Relaxed structures: AuCu2Zn

Films of AuCu2Zn with (100) faces were cut to different thicknesses. Each has the bulk's composition, and bare surfaces. The in-plane lattice was held at the bulk's, and all atoms relaxed.

AuCu2Zn (I-4m2), relaxed in PBEsol:
{"group": "I-4m2", "cell": {"a": 3.753, "c": 7.557}, "sites": [["Au", "2b", 0, 0, 0.5], ["Cu", "2a", 0, 0, 0], ["Cu", "2d", 0, 0.5, 0.75], ["Zn", "2c", 0, 0.5, 0.25]]}

AuCu2Zn (I-4m2), relaxed in r2SCAN+rVV10:
{"group": "I-4m2", "cell": {"a": 3.76, "c": 7.548}, "sites": [["Au", "2b", 0, 0, 0.5], ["Cu", "2a", 0, 0, 0], ["Cu", "2d", 0, 0.5, 0.75], ["Zn", "2c", 0, 0.5, 0.25]]}

The (100) surface of AuCu2Zn (I-4m2), 3.8 Å film, relaxed in r2SCAN:
8
Lattice="7.5852 0 0 0 3.7773 0 0 0 14.8767" pbc="T T F"
Zn 5.672 0 6.511
Au 0.013 1.889 6.457
Cu 1.909 0 6.615
Cu 3.783 1.889 6.622
Cu 7.576 0 8.255
Cu 5.702 1.889 8.262
Au 3.806 0 8.42
Zn 1.88 1.889 8.365

The (100) surface of AuCu2Zn (I-4m2), 3.8 Å film, relaxed in PBEsol:
8
Lattice="7.5573 0 0 0 3.7534 0 0 0 14.8767" pbc="T T F"
Zn 5.65 0 6.504
Au 0.021 1.877 6.459
Cu 1.905 0 6.624
Cu 3.759 1.877 6.626
Cu 7.538 0 8.25
Cu 5.684 1.877 8.253
Au 3.8 0 8.418
Zn 1.872 1.877 8.373

The (100) surface of AuCu2Zn (I-4m2), 3.8 Å film, relaxed in r2SCAN+rVV10:
8
Lattice="7.5487 0 0 0 3.7598 0 0 0 14.8767" pbc="T T F"
Zn 5.64 0 6.507
Au 0.016 1.88 6.452
Cu 1.905 0 6.614
Cu 3.762 1.88 6.621
Cu 7.537 0 8.256
Cu 5.679 1.88 8.262
Au 3.79 0 8.425
Zn 1.866 1.88 8.37

The (100) surface of AuCu2Zn (I-4m2), 5.6 Å film, relaxed in r2SCAN:
12
Lattice="7.5852 0 0 0 3.7773 0 0 0 16.7533" pbc="T T F"
Zn 5.7 0 6.49
Au 7.575 1.889 6.508
Cu 1.877 0 6.611
Cu 3.797 1.889 6.595
Au 3.823 0 8.377
Cu 7.577 0 8.377
Zn 1.892 1.889 8.377
Cu 5.7 1.889 8.377
Cu 1.877 0 10.143
Cu 3.797 1.889 10.158
Au 7.575 1.889 10.245
Zn 5.7 0 10.263

The (100) surface of AuCu2Zn (I-4m2), 5.6 Å film, relaxed in PBEsol:
12
Lattice="7.5573 0 0 0 3.7534 0 0 0 16.7533" pbc="T T F"
Zn 5.677 0 6.498
Au 7.553 1.877 6.519
Cu 1.876 0 6.61
Cu 3.773 1.877 6.599
Au 3.81 0 8.377
Cu 7.547 0 8.377
Zn 1.885 1.877 8.377
Cu 5.68 1.877 8.377
Cu 1.876 0 10.143
Cu 3.773 1.877 10.155
Au 7.553 1.877 10.234
Zn 5.677 0 10.255

The (100) surface of AuCu2Zn (I-4m2), 5.6 Å film, relaxed in r2SCAN+rVV10:
12
Lattice="7.5487 0 0 0 3.7598 0 0 0 16.7533" pbc="T T F"
Zn 5.667 0 6.487
Au 7.54 1.88 6.51
Cu 1.873 0 6.607
Cu 3.775 1.88 6.59
Au 3.806 0 8.377
Cu 7.539 0 8.377
Zn 1.882 1.88 8.377
Cu 5.675 1.88 8.377
Cu 1.873 0 10.146
Cu 3.775 1.88 10.163
Au 7.54 1.88 10.243
Zn 5.667 0 10.266

The (100) surface of AuCu2Zn (I-4m2), 7.5 Å film, relaxed in r2SCAN:
16
Lattice="7.5852 0 0 0 3.7773 0 0 0 18.63" pbc="T T F"
Zn 5.693 0 6.491
Au 7.566 1.889 6.49
Cu 1.877 0 6.595
Cu 3.806 1.889 6.584
Au 3.81 0 8.377
Cu 7.582 0 8.374
Zn 1.892 1.889 8.353
Cu 5.7 1.889 8.373
Cu 1.907 0 10.257
Zn 5.685 0 10.277
Au 0.017 1.889 10.253
Cu 3.789 1.889 10.256
Cu 0.014 0 12.046
Cu 5.67 1.889 12.035
Au 3.773 0 12.14
Zn 1.9 1.889 12.139

The (100) surface of AuCu2Zn (I-4m2), 7.5 Å film, relaxed in PBEsol:
16
Lattice="7.5573 0 0 0 3.7534 0 0 0 18.63" pbc="T T F"
Zn 5.668 0 6.502
Au 7.546 1.877 6.505
Cu 1.877 0 6.602
Cu 3.782 1.877 6.596
Au 3.795 0 8.389
Cu 7.554 0 8.373
Zn 1.887 1.877 8.363
Cu 5.678 1.877 8.37
Au 0.016 1.877 10.241
Cu 1.899 0 10.26
Zn 5.666 0 10.267
Cu 3.775 1.877 10.256
Cu 0.003 0 12.034
Cu 5.656 1.877 12.028
Au 3.767 0 12.125
Zn 1.89 1.877 12.128

The (100) surface of AuCu2Zn (I-4m2), 7.5 Å film, relaxed in r2SCAN+rVV10:
16
Lattice="7.5487 0 0 0 3.7598 0 0 0 18.63" pbc="T T F"
Zn 5.66 0 6.488
Au 7.531 1.88 6.494
Cu 1.874 0 6.594
Cu 3.785 1.88 6.583
Au 3.793 0 8.383
Cu 7.544 0 8.374
Zn 1.883 1.88 8.356
Cu 5.674 1.88 8.375
Au 0.019 1.88 10.247
Cu 1.899 0 10.255
Zn 5.657 0 10.274
Cu 3.769 1.88 10.256
Cu 0.011 0 12.047
Cu 5.649 1.88 12.036
Au 3.757 0 12.136
Zn 1.885 1.88 12.142

The (100) surface of AuCu2Zn (I-4m2), 9.4 Å film, relaxed in r2SCAN:
20
Lattice="7.5852 0 0 0 3.7773 0 0 0 20.5067" pbc="T T F"
Zn 5.687 0 6.482
Au 7.566 1.889 6.473
Cu 1.878 0 6.584
Cu 3.803 1.889 6.582
Au 3.806 0 8.372
Cu 7.582 0 8.364
Zn 1.886 1.889 8.351
Cu 5.705 1.889 8.355
Cu 1.907 0 10.253
Zn 5.694 0 10.253
Au 0.009 1.889 10.253
Cu 3.795 1.889 10.253
Au 3.806 0 12.135
Cu 7.582 0 12.142
Zn 1.886 1.889 12.156
Cu 5.705 1.889 12.151
Cu 1.878 0 13.923
Cu 3.803 1.889 13.925
Zn 5.687 0 14.025
Au 7.566 1.889 14.033

The (100) surface of AuCu2Zn (I-4m2), 9.4 Å film, relaxed in PBEsol:
20
Lattice="7.5573 0 0 0 3.7534 0 0 0 20.5067" pbc="T T F"
Zn 5.664 0 6.501
Au 7.547 1.877 6.497
Cu 1.878 0 6.599
Cu 3.778 1.877 6.6
Au 3.791 0 8.388
Cu 7.553 0 8.373
Zn 1.88 1.877 8.369
Cu 5.683 1.877 8.359
Cu 1.897 0 10.253
Zn 5.674 0 10.253
Au 0.004 1.877 10.253
Cu 3.786 1.877 10.253
Au 3.791 0 12.119
Cu 7.553 0 12.133
Zn 1.88 1.877 12.138
Cu 5.683 1.877 12.148
Cu 1.878 0 13.908
Cu 3.778 1.877 13.907
Zn 5.664 0 14.006
Au 7.547 1.877 14.01

The (100) surface of AuCu2Zn (I-4m2), 9.4 Å film, relaxed in r2SCAN+rVV10:
20
Lattice="7.5487 0 0 0 3.7598 0 0 0 20.5067" pbc="T T F"
Zn 5.655 0 6.487
Au 7.531 1.88 6.484
Cu 1.874 0 6.589
Cu 3.781 1.88 6.586
Au 3.788 0 8.381
Cu 7.545 0 8.37
Zn 1.877 1.88 8.358
Cu 5.678 1.88 8.361
Cu 1.897 0 10.253
Zn 5.667 0 10.253
Au 0.009 1.88 10.253
Cu 3.777 1.88 10.253
Au 3.788 0 12.126
Cu 7.545 0 12.137
Zn 1.877 1.88 12.148
Cu 5.678 1.88 12.146
Cu 1.874 0 13.918
Cu 3.781 1.88 13.92
Zn 5.655 0 14.019
Au 7.531 1.88 14.023
